Relaxed structures from a DFT study of interstitial B in GeAsSe (Pnna)

They can include metastable forms and reference structures, such as a clean host or a free molecule. Learned potentials proposed many of the starting structures, and made any amorphous part.

A periodic cell (As32BGe32Se32, charge +3), relaxed in r2SCAN+rVV10:
97
Lattice="10.1717 10.1885 0 10.1717 -10.1885 0 10.1717 0 -11.9088" pbc="T T T"
B 21.178 -7.184 -11.717
Se 12.328 1.623 -10.834
Se 15.738 -1.73 -10.723
Se 17.505 1.556 -10.677
Se 20.648 8.591 -10.695
As 18.262 -4.296 -10.554
Se 20.796 -1.651 -10.649
Se 25.815 -1.615 -10.616
Se 22.52 1.57 -10.626
Se 27.619 1.559 -10.614
As 23.333 -4.197 -10.398
As 19.981 4.174 -10.366
As 25.041 4.168 -10.436
As 14.926 4.259 -10.424
As 18.24 5.921 -10.368
As 23.287 5.903 -10.446
As 20.056 -6.087 -10.225
Ge 16.604 -0.083 -9.258
Ge 11.354 -0.017 -9.213
Ge 14.249 -2.607 -9.071
Ge 19.318 -2.602 -9.058
Ge 21.634 -0.027 -9.142
Ge 26.705 -0.036 -9.113
Ge 18.865 2.498 -8.96
Ge 23.938 2.529 -8.972
Ge 13.833 2.598 -9.029
Ge 19.318 7.61 -8.953
Ge 18.819 -7.76 -8.899
Ge 16.555 -5.111 -8.878
Ge 24.413 -2.531 -8.931
Ge 21.652 5.071 -8.781
Ge 21.767 -5.068 -8.729
Ge 16.575 5.078 -8.749
As 13.119 -0.882 -7.719
As 14.896 0.838 -7.719
As 18.213 -0.947 -7.593
As 8.028 -0.925 -7.514
As 23.301 -0.863 -7.514
As 9.79 0.809 -7.491
As 19.948 0.808 -7.544
As 25.044 0.881 -7.531
Se 15.66 -3.514 -7.371
Se 17.51 -6.611 -7.311
Se 20.626 -3.604 -7.312
Se 10.608 -3.482 -7.309
Se 12.399 3.415 -7.335
Se 17.426 3.43 -7.296
Se 22.572 3.504 -7.283
Se 15.615 6.652 -7.272
Se 7.934 -3.487 -4.693
Se 9.817 3.486 -4.691
Se 14.853 3.48 -4.692
Se 19.933 3.571 -4.652
Se 13.019 6.712 -4.685
Se 18.122 -3.52 -4.632
Se 14.756 -6.741 -4.467
Se 12.895 -3.749 -4.472
As 10.571 -0.931 -4.391
As 5.432 -0.829 -4.432
As 12.307 0.821 -4.41
As 7.207 0.896 -4.439
As 15.662 -0.844 -4.345
As 17.423 0.883 -4.298
As 22.468 0.917 -4.334
As 20.703 -0.797 -4.236
Ge 8.78 -5.047 -3.163
Ge 8.921 5.073 -3.187
Ge 13.928 5.092 -3.228
Ge 11.173 -7.533 -3.018
Ge 14.084 -5.08 -2.965
Ge 6.524 -2.516 -3.036
Ge 16.762 -2.541 -2.954
Ge 11.21 2.524 -3.01
Ge 16.222 2.581 -2.971
Ge 11.669 7.63 -2.953
Ge 11.609 -2.536 -2.854
Ge 6.16 2.51 -2.913
Ge 3.823 0.015 -2.756
Ge 8.882 0.005 -2.846
Ge 13.96 0.004 -2.766
Ge 19.036 -0.018 -2.627
As 12.309 4.2 -1.591
As 17.274 4.291 -1.566
As 10.563 5.945 -1.561
As 15.547 6.035 -1.621
As 10.325 -4.105 -1.451
As 7.295 4.193 -1.533
As 12.017 -5.913 -1.358
As 15.752 -4.208 -1.41
Se 7.964 -1.592 -1.371
Se 2.915 -1.599 -1.301
Se 13.106 -1.615 -1.268
Se 9.788 1.586 -1.347
Se 14.837 1.624 -1.292
Se 9.674 -8.162 -1.212
Se 18.16 -1.647 -1.212
Se 4.784 1.54 -1.232

A periodic cell (As16BGe16Se16, charge +3), relaxed in r2SCAN+rVV10:
49
Lattice="10.1717 0 0 0 10.1885 0 0 0 11.9088" pbc="T T T"
B 4.669 0.747 0.696
Se 5.106 8.956 1.146
Se 0.658 8.663 1.249
Se 6.752 1.494 1.26
Se 2.858 1.572 1.347
As 8.153 6.1 1.411
As 9.699 4.202 1.462
As 2.921 5.913 1.526
As 4.775 4.345 1.65
Ge 1.397 0.125 2.775
Ge 8.396 2.714 2.919
Ge 9.36 7.686 2.855
Ge 3.717 7.753 2.984
Ge 6.336 10.041 2.977
Ge 1.237 4.992 3.131
Ge 6.452 5.419 3.074
Ge 3.923 2.707 3.303
As 9.721 1.072 4.189
As 8.218 9.299 4.33
Se 5.531 7.14 4.418
Se 7.196 3.769 4.636
Se 0.385 6.625 4.607
As 2.824 9.42 4.565
As 4.765 0.811 4.653
Se 2.147 3.429 4.664
Se 2.92 6.524 7.207
Se 9.758 3.384 7.308
Se 7.882 6.577 7.26
As 2.116 0.866 7.535
Se 4.681 3.291 7.498
As 0.369 9.288 7.464
As 5.537 9.262 7.541
As 7.296 0.831 7.599
Ge 8.843 5.019 8.74
Ge 3.784 5.043 8.834
Ge 1.466 7.543 8.791
Ge 1.009 2.511 9.018
Ge 6.571 7.573 8.983
Ge 3.768 10.043 9.047
Ge 6.268 2.489 9.057
Ge 8.954 10.1 9.183
As 0.32 5.989 10.292
As 2.043 4.262 10.406
As 5.437 5.942 10.423
As 7.209 4.241 10.461
Se 2.898 8.435 10.501
Se 8.014 8.505 10.635
Se 4.509 1.546 10.653
Se 9.823 1.508 10.695

A periodic cell (As16BGe16Se16, charge -1), relaxed in r2SCAN+rVV10:
49
Lattice="10.1717 0 0 0 10.1885 0 0 0 11.9088" pbc="T T T"
As 9.359 4.53 0.77
As 3.152 5.85 1.225
As 7.751 6.29 1.271
Se 0.376 8.771 1.311
Se 5.313 8.865 1.255
Se 7.57 1.609 1.558
As 4.742 4 1.662
Se 1.904 1.803 1.815
Ge 1.031 5.054 2.268
Ge 4.014 7.595 2.816
Ge 9.11 7.607 2.812
Ge 6.436 10.18 2.88
Ge 6.483 5.112 3.007
B 0.977 3.192 3.098
Ge 1.162 10.071 3.139
Ge 9.093 2.557 3.189
Ge 3.697 2.546 3.356
Se 0.424 6.38 4.19
As 7.964 9.045 4.434
Se 5.445 6.651 4.478
As 2.997 9.13 4.47
As 4.752 0.729 4.558
Se 7.568 3.756 4.614
As 9.632 0.626 4.742
Se 2.026 3.299 4.86
Se 2.908 6.688 7.205
Se 4.669 3.516 7.307
Se 8.027 6.586 7.313
Se 9.81 3.509 7.369
As 0.475 9.357 7.394
As 2.219 0.91 7.508
As 7.223 0.908 7.536
As 5.515 9.296 7.521
Ge 3.752 5.154 8.762
Ge 8.874 5.047 8.906
Ge 1.388 7.595 8.872
Ge 6.631 7.637 8.931
Ge 8.976 0.001 9.036
Ge 1.1 2.536 8.984
Ge 6.069 2.542 8.969
Ge 3.804 10.127 9.127
As 2.129 4.248 10.422
As 7.102 4.222 10.424
As 5.431 6.029 10.35
As 0.331 5.937 10.54
Se 4.688 1.548 10.626
Se 9.859 1.536 10.609
Se 2.891 8.517 10.556
Se 8.067 8.619 10.56

A periodic cell (As16BGe16Se16, charge -1), relaxed in r2SCAN+rVV10:
49
Lattice="10.1717 0 0 0 10.1885 0 0 0 11.9088" pbc="T T T"
Se 0.422 8.694 1.077
Se 5.341 8.633 1.185
Se 2.207 1.597 1.342
Se 7.176 1.643 1.28
As 8.062 5.828 1.287
As 9.857 4.074 1.443
As 4.737 4.119 1.543
As 3.007 5.844 1.469
Ge 9.18 7.549 2.634
Ge 1.266 10.141 2.746
Ge 6.372 10.119 2.714
Ge 8.699 2.485 2.91
Ge 4.027 7.596 2.873
Ge 3.617 2.515 3.03
Ge 1.285 5.065 3.049
Ge 6.443 5.102 3.02
B 0.273 6.583 3.887
As 8.043 9.113 4.227
As 9.719 0.758 4.336
As 4.714 0.786 4.38
As 2.931 9.243 4.361
Se 5.522 6.704 4.509
Se 2.198 3.548 4.629
Se 7.379 3.583 4.58
Se 0.133 7.211 5.608
Se 9.832 3.51 7.33
Se 2.963 6.62 7.303
Se 7.731 6.579 7.347
Se 4.687 3.494 7.365
As 5.488 9.29 7.55
As 7.243 0.861 7.555
As 2.218 1.014 7.641
As 0.475 9.481 7.602
Ge 8.847 5.091 8.787
Ge 3.836 5.112 8.89
Ge 1.533 7.68 8.9
Ge 6.152 2.545 8.987
Ge 1.038 2.621 9.071
Ge 6.508 7.637 9.072
Ge 3.865 0.019 9.177
Ge 8.909 0.041 9.194
As 0.327 6.079 10.33
As 7.247 4.19 10.448
As 2.068 4.35 10.469
As 5.499 5.925 10.52
Se 2.972 8.561 10.598
Se 4.77 1.587 10.677
Se 9.746 1.668 10.693
Se 8.008 8.606 10.654

A periodic cell (As32BGe32Se32, charge -1), relaxed in r2SCAN+rVV10:
97
Lattice="10.1717 10.1885 0 10.1717 -10.1885 0 10.1717 0 -11.9088" pbc="T T T"
Se 20.675 -1.461 -10.835
Se 15.516 -1.556 -10.674
As 18.152 -4.289 -10.595
Se 25.784 -1.644 -10.604
Se 12.379 1.544 -10.603
Se 17.397 1.609 -10.605
Se 22.517 1.622 -10.598
Se 27.566 1.554 -10.623
Se 20.709 8.566 -10.587
As 19.96 -6.057 -10.516
As 23.331 -4.304 -10.446
As 14.896 4.141 -10.356
As 25.005 4.201 -10.375
As 23.256 5.939 -10.363
As 19.953 4.17 -10.33
As 18.212 5.923 -10.338
Ge 19.315 -2.606 -9.23
Ge 21.581 -0.031 -9.192
Ge 16.549 -0.061 -9.146
Ge 11.448 -0.019 -9.107
Ge 26.682 -0.036 -9.126
Ge 18.854 -7.645 -9.022
Ge 24.348 -2.614 -8.964
Ge 14.183 -2.544 -8.974
Ge 16.555 -5.054 -8.868
Ge 21.595 -5.107 -8.907
Ge 13.756 2.517 -8.911
Ge 18.835 2.483 -8.925
Ge 23.929 2.541 -8.923
Ge 19.292 7.62 -8.921
Ge 16.53 5.061 -8.742
Ge 21.607 5.072 -8.729
B 20.598 -3.601 -8.029
As 18.231 -1.042 -7.616
As 23.246 -0.906 -7.564
As 9.756 0.892 -7.551
As 8.025 -0.873 -7.515
As 13.113 -0.89 -7.497
As 14.881 0.833 -7.526
As 19.919 0.761 -7.547
As 25.004 0.829 -7.53
Se 17.47 -6.631 -7.364
Se 15.641 -3.485 -7.342
Se 12.298 3.537 -7.337
Se 17.46 3.486 -7.252
Se 15.614 6.678 -7.28
Se 10.532 -3.51 -7.246
Se 22.537 3.496 -7.243
Se 20.464 -3.103 -6.271
Se 9.72 3.514 -4.657
Se 14.882 -6.686 -4.577
Se 17.902 -3.556 -4.579
Se 7.945 -3.516 -4.628
Se 13.069 -3.527 -4.623
Se 14.863 3.513 -4.648
Se 19.994 3.505 -4.609
Se 13.18 6.73 -4.606
As 10.533 -0.864 -4.406
As 15.624 -0.88 -4.376
As 17.391 0.835 -4.393
As 7.191 0.883 -4.376
As 12.264 0.902 -4.443
As 5.446 -0.874 -4.347
As 20.766 -0.745 -4.336
As 22.519 0.95 -4.294
Ge 8.822 5.111 -3.154
Ge 8.883 -5.089 -3.142
Ge 13.971 -5.085 -3.093
Ge 14.006 5.111 -3.119
Ge 11.655 -2.522 -2.987
Ge 16.294 2.547 -3.01
Ge 11.171 2.585 -3.016
Ge 11.683 7.681 -3.003
Ge 11.201 -7.597 -2.888
Ge 6.557 -2.556 -2.943
Ge 16.645 -2.529 -2.862
Ge 6.13 2.554 -2.911
Ge 8.877 0.017 -2.792
Ge 13.942 0.052 -2.831
Ge 3.818 0.013 -2.709
Ge 19.053 0.033 -2.732
As 12.261 4.256 -1.574
As 10.532 6.017 -1.605
As 12.276 -5.903 -1.485
As 10.53 -4.161 -1.546
As 7.211 4.236 -1.478
As 17.397 4.189 -1.547
As 15.668 5.945 -1.5
As 15.601 -4.231 -1.436
Se 2.876 -1.595 -1.268
Se 7.975 -1.572 -1.298
Se 18.147 -1.584 -1.269
Se 13.062 -1.544 -1.336
Se 9.8 1.617 -1.32
Se 14.854 1.634 -1.336
Se 9.746 -8.533 -1.245
Se 4.736 1.601 -1.23

A periodic cell (As16BGe16Se16, charge -1), relaxed in r2SCAN+rVV10:
49
Lattice="10.1717 0 0 0 10.1885 0 0 0 11.9088" pbc="T T T"
Se 2.109 1.875 1.183
Se 0.33 8.733 1.205
Se 7.173 1.662 1.423
As 2.901 6.091 1.516
Se 5.542 8.582 1.474
As 9.763 4.276 1.605
As 4.72 4.449 1.563
As 8.076 6.061 1.583
Ge 1.238 0.219 2.607
Ge 3.727 2.598 2.88
Ge 9.187 7.774 2.944
Ge 6.375 0.046 2.969
Ge 8.618 2.651 3.04
Ge 3.91 7.748 2.986
Ge 1.305 5.148 3.155
Ge 6.385 5.276 3.205
As 2.738 9.452 4.284
As 9.83 0.999 4.383
As 8.125 9.381 4.479
As 4.652 0.823 4.556
Se 2.283 3.57 4.582
Se 0.407 6.784 4.608
Se 7.231 3.63 4.699
Se 5.15 6.69 4.832
As 4.92 8.911 6.162
Se 4.782 3.341 7.347
Se 2.721 6.327 7.282
Se 8.036 6.564 7.279
Se 9.906 3.376 7.358
As 7.243 0.648 7.618
As 2.267 0.767 7.582
As 0.502 9.216 7.555
B 5.847 9.317 7.932
Ge 3.838 4.94 8.808
Ge 8.954 5.001 8.795
Ge 6.618 7.636 8.9
Ge 1.144 2.424 9.049
Ge 6.231 2.41 9.016
Ge 1.547 7.51 8.971
Ge 4.095 9.992 9.012
Ge 8.989 10.084 9.168
As 5.514 5.936 10.322
As 7.248 4.189 10.386
As 0.42 5.891 10.432
As 2.177 4.159 10.469
Se 3.124 8.415 10.506
Se 4.761 1.452 10.626
Se 8.123 8.423 10.611
Se 9.859 1.484 10.687

A periodic cell (As16BGe16Se16, atomic moments summing to 0.5 μB), relaxed in r2SCAN+rVV10:
49
Lattice="10.1717 0 0 0 10.1885 0 0 0 11.9088" pbc="T T T"
Ge 3.487 9.83 0.771
Se 7.263 1.485 1.358
As 2.928 5.892 1.53
Se 5.762 8.287 1.452
Se 1.741 1.569 1.616
As 4.665 4.146 1.556
As 9.763 4.157 1.638
As 8.038 5.962 1.642
Se 0.399 8.802 1.565
B 1.126 0.012 2.873
Ge 6.41 10.106 2.906
Ge 3.515 2.513 3.011
Ge 8.684 2.459 3.033
Ge 3.953 7.594 2.973
Ge 9.137 7.658 3.075
Ge 1.263 5.064 3.194
Ge 6.309 5.063 3.207
As 2.652 9.344 4.161
As 9.925 0.787 4.346
As 4.546 0.753 4.361
As 8.085 9.32 4.545
Se 7.229 3.43 4.663
Se 2.252 3.56 4.722
Se 0.358 6.623 4.71
Se 5.295 6.593 4.714
Se 9.814 3.513 7.263
Se 4.742 3.561 7.269
Se 2.877 6.707 7.273
Se 7.979 6.675 7.259
As 5.548 9.353 7.442
As 2.176 0.928 7.475
As 7.274 0.956 7.49
As 0.407 9.367 7.458
Ge 3.814 5.13 8.766
Ge 8.885 5.091 8.754
Ge 1.07 2.584 8.935
Ge 1.405 7.645 8.878
Ge 6.61 7.687 8.923
Ge 3.883 0.055 9.02
Ge 6.125 2.584 8.954
Ge 8.921 0.055 9.086
As 5.49 6.018 10.348
As 2.131 4.272 10.379
As 7.21 4.27 10.378
As 0.373 5.993 10.36
Se 3.07 8.524 10.469
Se 9.827 1.627 10.597
Se 8.046 8.633 10.574
Se 4.715 1.55 10.659

A periodic cell (As16BGe16Se16, charge +2, atomic moments summing to 0.6 μB), relaxed in r2SCAN+rVV10:
49
Lattice="10.1717 0 0 0 10.1885 0 0 0 11.9088" pbc="T T T"
B 3.85 0.064 0.243
Se 5.21 8.974 1.14
Se 2.49 1.318 1.224
Se 7.235 1.695 1.347
Se 0.454 8.521 1.309
As 4.754 4.21 1.539
As 9.82 4.206 1.51
As 2.986 5.916 1.464
As 8.109 5.954 1.495
Ge 6.401 0.085 2.849
Ge 1.299 10.103 2.837
Ge 3.938 7.674 2.904
Ge 3.751 2.539 3.024
Ge 8.695 2.609 2.993
Ge 9.179 7.603 2.971
Ge 1.298 5.113 3.1
Ge 6.431 5.122 3.098
As 9.806 0.905 4.379
Se 5.559 6.884 4.43
As 8.076 9.298 4.379
As 4.734 0.863 4.499
Se 2.136 3.398 4.506
As 2.94 9.277 4.466
Se 7.308 3.595 4.668
Se 0.406 6.651 4.654
Se 9.782 3.478 7.234
Se 7.842 6.624 7.228
Se 2.969 6.666 7.311
As 0.332 9.267 7.438
As 2.078 0.874 7.476
Se 4.654 3.362 7.458
As 5.446 9.281 7.533
As 7.231 0.834 7.551
Ge 8.846 5.075 8.692
Ge 0.989 2.543 8.937
Ge 3.764 5.065 8.862
Ge 1.433 7.619 8.868
Ge 6.25 2.534 8.988
Ge 6.539 7.61 8.962
Ge 8.913 10.135 9.114
Ge 3.726 10.18 9.066
As 0.311 5.986 10.296
As 2.022 4.24 10.404
As 7.225 4.248 10.408
As 5.452 5.95 10.412
Se 9.764 1.576 10.6
Se 7.998 8.551 10.591
Se 4.533 1.522 10.748
Se 2.884 8.84 10.838

A periodic cell (As16BGe16Se16, charge +2, atomic moments summing to 0.6 μB), relaxed in r2SCAN+rVV10:
49
Lattice="10.1717 0 0 0 10.1885 0 0 0 11.9088" pbc="T T T"
Se 0.375 8.286 1.024
Se 5.389 8.647 1.216
Se 7.176 1.656 1.284
As 8.293 5.888 1.313
Se 2.174 1.633 1.36
As 9.977 4.099 1.447
As 4.67 4.14 1.497
As 2.987 5.926 1.497
Ge 6.33 -0.001 2.739
Ge 1.302 10.153 2.76
Ge 8.713 2.535 2.869
Ge 9.159 7.599 2.857
Ge 4.043 7.651 2.9
Ge 3.614 2.527 3.042
Ge 6.337 5.088 2.978
Ge 1.345 5.071 3.123
As 9.759 0.856 4.309
As 8.025 9.253 4.276
As 4.723 0.839 4.429
As 2.955 9.286 4.403
Se 7.467 3.72 4.525
Se 5.576 6.729 4.48
Se 0.357 6.681 4.553
Se 2.254 3.57 4.692
Se 7.846 6.649 7.244
Se 9.777 3.446 7.335
Se 2.811 6.544 7.259
Se 4.65 3.432 7.401
As 0.388 9.385 7.447
As 2.133 0.973 7.585
As 5.438 9.29 7.604
As 7.223 0.837 7.684
Ge 8.654 4.989 8.687
Ge 1.484 7.71 8.826
Ge 3.691 5.035 8.865
Ge 6.466 7.533 8.955
Ge 6.043 2.485 9.094
Ge 0.97 2.555 9.099
Ge 3.751 0.006 9.185
Ge 8.962 10.125 9.191
As 0.188 6.056 10.124
As 5.368 5.938 10.447
As 7.124 4.22 10.457
As 1.945 4.336 10.556
Se 2.86 8.509 10.582
Se 9.749 1.532 10.734
Se 4.602 1.565 10.74
Se 7.961 8.473 10.738
B 9.305 7.106 11.667

A periodic cell (As16BGe16Se16, charge +2, net moment 1 μB), relaxed in HSE06:
49
Lattice="10.1717 0 0 0 10.1885 0 0 0 11.9088" pbc="T T T"
Ge 2.801 9.334 1.067
Se 7.219 1.573 1.377
Se 5.628 8.406 1.424
Se 0.173 9.09 1.403
Se 1.923 1.538 1.512
As 4.769 4.115 1.596
As 9.8 4.2 1.613
As 3.042 5.851 1.584
As 8.091 5.965 1.61
B 0.957 0.195 2.748
Ge 6.414 10.137 2.869
Ge 8.679 2.521 3.015
Ge 9.188 7.665 3.038
Ge 3.585 2.513 3.06
Ge 4.155 7.431 3.074
Ge 6.421 5.049 3.225
Ge 1.312 5.063 3.171
As 2.744 9.337 3.838
As 9.941 0.877 4.318
As 4.56 0.699 4.369
As 8.14 9.357 4.462
Se 0.574 6.8 4.587
Se 7.302 3.447 4.697
Se 2.171 3.478 4.682
Se 5.52 6.595 4.785
Se 4.71 3.481 7.318
Se 9.787 3.487 7.321
Se 2.897 6.722 7.281
Se 8.027 6.684 7.282
As 2.131 0.917 7.521
As 0.381 9.367 7.512
As 5.543 9.367 7.506
As 7.257 0.951 7.561
Ge 3.8 5.104 8.751
Ge 8.881 5.089 8.78
Ge 1.399 7.625 8.872
Ge 6.614 7.665 8.913
Ge 3.849 0.071 9.047
Ge 1.043 2.571 8.976
Ge 6.114 2.575 9.005
Ge 8.899 0.035 9.141
As 5.462 6.016 10.316
As 2.121 4.282 10.364
As 7.185 4.288 10.389
As 0.372 5.991 10.359
Se 3.09 8.466 10.434
Se 4.661 1.605 10.631
Se 9.837 1.587 10.641
Se 8.006 8.604 10.584

A periodic cell (As16BGe16Se16, net moment 1 μB), relaxed in HSE06:
49
Lattice="10.1717 0 0 0 10.1885 0 0 0 11.9088" pbc="T T T"
As 0.568 6.4 0.055
Se 10.052 8.754 1.059
Se 2.104 1.502 1.278
Se 7.234 1.497 1.349
Se 5.536 8.451 1.282
As 3.082 5.726 1.484
As 8.011 5.747 1.532
As 4.779 3.944 1.582
As 9.782 4.074 1.559
Ge 1.242 10.009 2.672
Ge 6.323 10.076 2.795
Ge 4.128 7.45 2.896
Ge 8.981 7.529 2.905
Ge 3.516 2.384 2.974
Ge 8.693 2.383 3.001
Ge 1.316 4.988 3.065
Ge 6.377 4.886 3.189
As 9.783 0.656 4.347
As 2.885 9.074 4.258
As 4.582 0.672 4.357
Se 0.475 6.749 4.401
As 7.96 9.168 4.4
Se 2.154 3.434 4.615
Se 5.494 6.542 4.61
Se 7.326 3.354 4.692
Se 4.73 3.58 7.266
Se 8.051 6.78 7.303
Se 2.983 6.87 7.253
Se 9.733 3.684 7.355
As 7.243 0.973 7.504
As 0.43 9.395 7.535
As 5.473 9.435 7.478
As 2.126 0.998 7.564
Ge 3.814 5.208 8.697
Ge 0.989 2.688 8.946
Ge 6.185 2.68 8.922
Ge 9.06 5.358 8.918
Ge 1.5 7.682 8.943
Ge 6.562 7.739 8.862
Ge 3.824 0.116 9.111
Ge 8.902 0.086 9.091
B 0.604 6.077 9.924
As 2.006 4.512 10.239
As 5.483 6.064 10.286
As 7.253 4.384 10.358
Se 4.768 1.708 10.571
Se 9.762 1.688 10.595
Se 2.923 8.688 10.571
Se 7.902 8.723 10.55

A periodic cell (As16BGe16Se16, charge +3), relaxed in DD-RSH-CAM:
49
Lattice="10.1717 0 0 0 10.1885 0 0 0 11.9088" pbc="T T T"
B 3.8 0.015 0.144
Se 5.161 8.953 1.127
Se 2.457 1.23 1.17
Se 7.188 1.683 1.321
Se 0.484 8.447 1.281
As 4.737 4.184 1.508
As 9.798 4.164 1.541
As 2.977 5.889 1.472
As 8.093 5.894 1.475
Ge 6.345 0.081 2.8
Ge 1.293 10.036 2.805
Ge 9.198 7.535 2.921
Ge 3.923 7.649 2.902
Ge 3.738 2.482 2.959
Ge 8.637 2.568 2.983
Ge 1.295 5.064 3.098
Ge 6.411 5.075 3.082
As 9.765 0.831 4.306
As 8.039 9.244 4.262
Se 2.101 3.291 4.433
Se 5.589 6.876 4.374
As 4.701 0.831 4.472
As 2.932 9.254 4.458
Se 7.259 3.543 4.648
Se 0.416 6.627 4.621
Se 9.813 3.54 7.292
Se 7.922 6.656 7.27
As 2.065 0.954 7.481
As 5.553 9.309 7.478
As 0.345 9.37 7.53
As 7.26 0.903 7.557
Se 4.58 3.374 7.552
Se 3.011 6.875 7.555
Ge 8.865 5.108 8.755
Ge 3.802 0.027 8.932
Ge 1 2.6 8.994
Ge 6.253 2.581 9.001
Ge 3.786 5.121 8.961
Ge 6.595 7.643 8.965
Ge 1.323 7.682 8.977
Ge 8.89 0.031 9.175
As 0.301 6.009 10.431
As 2.037 4.288 10.475
As 7.234 4.273 10.459
As 5.51 6.005 10.453
Se 9.758 1.643 10.64
Se 8.021 8.585 10.607
Se 4.465 1.524 10.678
Se 3.121 8.714 10.66

A periodic cell (As16BGe16Se16, charge +2, net moment 1 μB), relaxed in DD-RSH-CAM:
49
Lattice="10.1717 0 0 0 10.1885 0 0 0 11.9088" pbc="T T T"
Ge 2.799 9.331 1.068
Se 7.217 1.573 1.376
Se 5.629 8.403 1.424
Se 0.171 9.094 1.403
Se 1.923 1.537 1.513
As 4.771 4.115 1.59
As 9.802 4.197 1.608
As 3.042 5.854 1.577
As 8.092 5.966 1.601
B 0.955 0.198 2.75
Ge 6.413 10.136 2.869
Ge 8.677 2.521 3.015
Ge 9.19 7.664 3.036
Ge 3.584 2.512 3.059
Ge 4.157 7.431 3.077
Ge 6.423 5.05 3.225
Ge 1.314 5.063 3.171
As 2.744 9.335 3.845
As 9.942 0.879 4.326
As 4.561 0.698 4.375
As 8.14 9.357 4.468
Se 0.574 6.798 4.589
Se 7.301 3.447 4.699
Se 2.172 3.477 4.684
Se 5.523 6.594 4.788
Se 4.709 3.481 7.316
Se 9.786 3.488 7.32
Se 2.896 6.72 7.277
Se 8.026 6.684 7.28
As 2.13 0.917 7.516
As 0.379 9.365 7.5
As 5.541 9.364 7.495
As 7.257 0.952 7.557
Ge 3.798 5.105 8.751
Ge 8.879 5.09 8.781
Ge 1.401 7.626 8.87
Ge 6.615 7.666 8.913
Ge 3.851 0.071 9.044
Ge 1.043 2.573 8.977
Ge 6.113 2.577 9.006
Ge 8.902 0.035 9.14
As 5.461 6.017 10.32
As 2.122 4.281 10.374
As 7.186 4.287 10.399
As 0.372 5.993 10.363
Se 3.091 8.467 10.434
Se 4.659 1.606 10.632
Se 9.838 1.587 10.643
Se 8.009 8.606 10.584

A periodic cell (As16BGe16Se16, net moment 1 μB), relaxed in DD-RSH-CAM:
49
Lattice="10.1717 0 0 0 10.1885 0 0 0 11.9088" pbc="T T T"
As 0.57 6.405 0.062
Se 10.049 8.756 1.061
Se 2.102 1.502 1.277
Se 7.233 1.496 1.348
Se 5.537 8.45 1.28
As 3.082 5.725 1.476
As 8.011 5.748 1.525
As 4.781 3.94 1.576
As 9.784 4.075 1.555
Ge 1.241 10.009 2.674
Ge 6.322 10.076 2.796
Ge 4.129 7.449 2.895
Ge 8.98 7.529 2.907
Ge 3.514 2.384 2.974
Ge 8.691 2.382 3.002
Ge 1.317 4.989 3.066
Ge 6.377 4.885 3.188
As 2.884 9.072 4.264
As 4.581 0.674 4.365
As 9.784 0.659 4.357
Se 0.476 6.751 4.404
As 7.959 9.169 4.408
Se 2.155 3.436 4.618
Se 5.495 6.54 4.611
Se 7.326 3.354 4.695
Se 4.731 3.58 7.262
Se 8.049 6.778 7.299
Se 2.986 6.87 7.25
Se 9.732 3.683 7.353
As 7.244 0.973 7.497
As 0.431 9.393 7.526
As 5.471 9.433 7.47
As 2.127 0.999 7.556
Ge 3.815 5.207 8.695
Ge 0.987 2.686 8.945
Ge 6.184 2.68 8.921
Ge 9.058 5.357 8.918
Ge 1.504 7.683 8.941
Ge 6.562 7.738 8.861
Ge 3.824 0.117 9.11
Ge 8.903 0.085 9.09
B 0.604 6.078 9.928
As 2.006 4.511 10.242
As 5.481 6.065 10.292
As 7.253 4.383 10.366
Se 4.767 1.709 10.572
Se 9.762 1.687 10.597
Se 2.925 8.69 10.573
Se 7.902 8.722 10.55

A periodic cell (As16BGe16Se16, charge -1), relaxed in DD-RSH-CAM:
49
Lattice="10.1717 0 0 0 10.1885 0 0 0 11.9088" pbc="T T T"
As 0.549 6.504 0.122
Se 10.005 8.744 0.999
Se 2.123 1.491 1.293
Se 5.529 8.444 1.322
Se 7.276 1.457 1.356
As 3.133 5.73 1.437
As 9.789 4.092 1.501
As 8.011 5.739 1.458
As 4.792 3.922 1.661
Ge 1.247 9.967 2.65
Ge 6.322 10.08 2.82
Ge 4.144 7.408 2.948
Ge 8.931 7.537 2.86
Ge 3.502 2.382 3.015
Ge 8.735 2.389 2.992
Ge 1.335 5.002 2.991
Ge 6.429 4.885 3.202
As 9.808 0.645 4.341
Se 0.462 6.758 4.327
As 2.886 9.068 4.274
As 4.576 0.666 4.392
As 7.968 9.167 4.415
Se 2.101 3.457 4.607
Se 7.364 3.33 4.709
Se 5.54 6.534 4.656
Se 4.71 3.581 7.265
Se 8.024 6.741 7.262
Se 2.981 6.877 7.276
Se 9.734 3.679 7.369
As 7.239 0.976 7.471
As 0.443 9.398 7.521
As 5.465 9.437 7.458
As 2.126 1.016 7.565
Ge 3.79 5.198 8.719
Ge 6.548 7.718 8.824
Ge 6.178 2.677 8.909
Ge 9.066 5.38 8.925
Ge 0.998 2.704 8.969
Ge 1.494 7.693 8.971
Ge 3.821 0.109 9.111
Ge 8.897 0.084 9.066
B 0.582 6.116 9.98
As 1.981 4.545 10.277
As 5.472 6.072 10.297
As 7.241 4.389 10.351
Se 7.894 8.703 10.504
Se 4.777 1.698 10.567
Se 9.758 1.669 10.592
Se 2.914 8.706 10.598
